Crystal record: Hf4ZrSe10 (P-3m1)

The starting structure is that of HfSe2 (P-3m1), with 1/5 of the Hf replaced by Zr in one ordered arrangement.

Method
We optimised the atoms and lattice with plane-wave PBE+D3(BJ) in VASP, keeping the symmetry. We then ran the hybrid HSE06@PBE (GPAW) and LDA (GPAW) on the result. For comparison we relaxed it with the machine-learned potential MACE-MPA-0+D3(BJ).

Computing times, on virtual CPUs of a shared server
Method | k-points | One run
PBE+D3(BJ) (VASP) | 7×7×1 | not given
LDA (GPAW) | 7×7×1 | 7.4 min on 2 CPUs
HSE06@PBE (GPAW) | 4×4×1 | 3.1 min on 4 CPUs
MACE-MPA-0+D3(BJ) | n/a | under 1 s on 1 CPU
One run is the wall time to compute the 15-atom cell from scratch, at fixed geometry with those k-points, plus any analysis of its bands, orbitals and charges, which differs between methods.

Structure
data_Hf4ZrSe10
_symmetry_space_group_name_H-M 'P-3m1'
_symmetry_Int_Tables_number 164
_cell_length_a 3.722
_cell_length_b 3.722
_cell_length_c 30.335
_cell_angle_alpha 90
_cell_angle_beta 90
_cell_angle_gamma 120
loop_
_atom_site_label
_atom_site_fract_x
_atom_site_fract_y
_atom_site_fract_z
Se1 0.6667 0.3333 0.048
Se2 0.6667 0.3333 0.2482
Se3 0.3333 0.6667 0.1522
Se4 0.6667 0.3333 0.4471
Se5 0.3333 0.6667 0.3524
Zr1 0 0 0.5
Hf1 0 0 0.1001
Hf2 0 0 0.3003

Hf has 6 Se at 2.67 Å; Zr has 6 Se at 2.68 Å.

Properties
Property | Method and value
Band gap (eV) | PBE+D3(BJ) gives 0.17, HSE06@PBE gives 0.95, LDA gives 0.09
Formation energy (eV/atom) | PBE+D3(BJ) gives −1.336, MACE-MPA-0+D3(BJ) gives −1.373
Volume per atom (Å³) | PBE+D3(BJ) gives 24.27, MACE-MPA-0+D3(BJ) gives 24.03
Bulk modulus (GPa) | MACE-MPA-0+D3(BJ) gives 31

GLLB-SC in the program GPAW has no result, as it didn't converge within the allowed steps.

Stability
At 0 K, MACE-MPA-0+D3(BJ) finds no imaginary vibration in a supercell of 60 atoms.